Crystal record: GaAl3B2P6 (P3m1)

This crystal was modelled from GaAl3B2As6 (P3m1; itself made from AlAs by substitution) by replacing As by P.

We optimised the atoms and lattice with plane-wave r2SCAN in our DFT code, keeping the symmetry. We then ran the hybrid HSE06 (VASP) on the result.

Computing times, on virtual CPUs of a shared AMD EPYC server
Method | k-points | One run
r2SCAN (our DFT code) | 7×7×1 | 32 s on 1 CPU
r2SCAN+D3(BJ) (our DFT code) | 7×7×1 | 18 s on 1 CPU
mTASK (VASP) | 7×7×1 | not given
r2SCAN0 (VASP) | 4×4×1 | not given
HSE06 (VASP) | 4×4×1 | not given
One run is the wall time to compute the 12-atom cell from scratch, at fixed geometry with those k-points, plus any analysis of its bands, orbitals and charges, which differs between methods.

The formation energy's elemental references include orthorhombic P. For the thermal conductivity, force constants were fitted to randomly displaced supercells, with k-meshes of their own, for the phonons' Boltzmann equation with three-phonon, four-phonon and isotope scattering. The crystal is perfect, ordered and at its 0 K volume, and conduction and scattering by electrons are left out. With r2SCAN or PBEsol, half of about 90 measured crystals came within a fifth and nine in ten within a factor of 2, not counting the softest and most anharmonic, for which no value is given. A random alloy can conduct several times less than an ordered one, and tens of times less if its masses differ widely. A learned potential lacks long-range dipole forces, and is typically 10 to 25% from DFT.

data_GaAl3B2P6
_symmetry_space_group_name_H-M 'P3m1'
_symmetry_Int_Tables_number 156
_cell_length_a 3.657
_cell_length_b 3.657
_cell_length_c 18.15
_cell_angle_alpha 90
_cell_angle_beta 90
_cell_angle_gamma 120
loop_
_atom_site_label
_atom_site_fract_x
_atom_site_fract_y
_atom_site_fract_z
B1 0 0 0.0086
B2 0.3333 0.6667 0.1501
Al1 0.6667 0.3333 0.3143
Al2 0 0 0.4939
Al3 0.3333 0.6667 0.6736
Ga1 0.6667 0.3333 0.8518
P1 0.3333 0.6667 0.0426
P2 0.6667 0.3333 0.1836
P3 0 0 0.3642
P4 0.3333 0.6667 0.5439
P5 0.6667 0.3333 0.7231
P6 0 0 0.9004

At 0 K, r2SCAN finds no imaginary vibration at the zone centre.

Method | Band gap (eV) | Formation energy (eV/atom) | Volume per atom (Å³) | Mean lattice thermal conductivity at 300 K (W/(m K))
r2SCAN | 1.07 | −0.394 | 17.51 | 22.8
HSE06 | 1.60 | n/a | n/a | n/a

In r2SCAN the valence edge is mainly P p. r2SCAN0 typically makes a semiconductor's gap 0.7 eV too wide. The hybrid r2SCAN0 in the program VASP disagrees on the band gap, giving 2.46 eV.